Relaxed structures: AgBiO2

In AgBiO2, every Ag atom was replaced by Na or In. Each began in the structure of AgBiO2, and the atoms and the lattice relaxed within its symmetry.

InBiO2 (P63/mmc), unstable to distortion according to a learned potential, relaxed in PBE (VASP):
{"group": "P6_3/mmc", "cell": {"a": 3.594, "c": 14.131}, "sites": [["Bi", "2a", 0, 0, 0], ["In", "2c", "1/3", "2/3", 0.25], ["O", "4f", "1/3", "2/3", 0.0877]]}

NaBiO2 (P63/mmc), held on the lattice of AgBiO2, relaxed in PBE (VASP):
{"group": "P6_3/mmc", "cell": {"a": 3.696, "c": 12.811}, "sites": [["Bi", "2a", 0, 0, 0], ["Na", "2c", "1/3", "2/3", 0.25], ["O", "4f", "1/3", "2/3", 0.0877]]}
